La3ZnIn2 (P4/mmm)

The starting structure is a calculated one from the Alexandria database (agm003438202).

r2SCAN: meta-GGA DFT (our DFT code), gave the structure
HSE06: hybrid DFT (our DFT code), at the r2SCAN geometry
PBEsol: plane-wave DFT (our DFT code), relaxed for itself

Computing times, on virtual CPUs of a shared AMD EPYC server
Method | k-points | One run
r2SCAN (our DFT code) | 10×10×3 | 46 s on 1 CPU
r2SCAN (VASP) | 10×10×3 | not given
PBEsol (our DFT code) | 10×10×3 | 24 s on 1 CPU
MS-B86bl (VASP) | 10×10×3 | not given
r2SCAN+rVV10+SOC (our DFT code) | 10×10×3 | 92 s on 4 CPUs
HSE06 (our DFT code) | 10×10×3 | 61 s on 6 CPUs
One run is the wall time to compute the 6-atom cell from scratch, at fixed geometry with those k-points, plus any analysis of its bands, orbitals and charges, which differs between methods.

HSE06 tends to make a metal's bands too wide and its moments too large, so a GGA is often nearer to measurement. The density of states is a broadened average over interpolated bands, and can be 20% or more from the value at the Fermi level itself.

data_La3ZnIn2
_symmetry_space_group_name_H-M 'P4/mmm'
_symmetry_Int_Tables_number 123
_cell_length_a 3.834
_cell_length_b 3.834
_cell_length_c 12.023
_cell_angle_alpha 90
_cell_angle_beta 90
_cell_angle_gamma 90
loop_
_atom_site_label
_atom_site_fract_x
_atom_site_fract_y
_atom_site_fract_z
Zn1 0.5 0.5 0.5
In1 0.5 0.5 0.1774
La1 0 0 0
La2 0 0 0.3515

Property | Method and value
Formation energy (eV/atom) | r2SCAN gives −0.541, PBEsol gives −0.444
Volume per atom (Å³) | r2SCAN gives 29.46, PBEsol gives 27.96
Bulk modulus (GPa) | PBEsol gives 52
Density of states at E_F (states/eV per atom) | r2SCAN gives 0.80, HSE06 gives 0.57, PBEsol gives 0.87
Shear modulus (GPa) | PBEsol gives 23
Debye temperature from elasticity (K) | PBEsol gives 199
Highest phonon at Γ (cm⁻¹) | PBEsol gives 119

It has no band gap in r2SCAN. It has none in HSE06 either. The machine-learned potential PET-OMAD-S has no result, as it relaxes the parent to another structure.

At 0 K, PBEsol finds no imaginary vibration at the zone centre.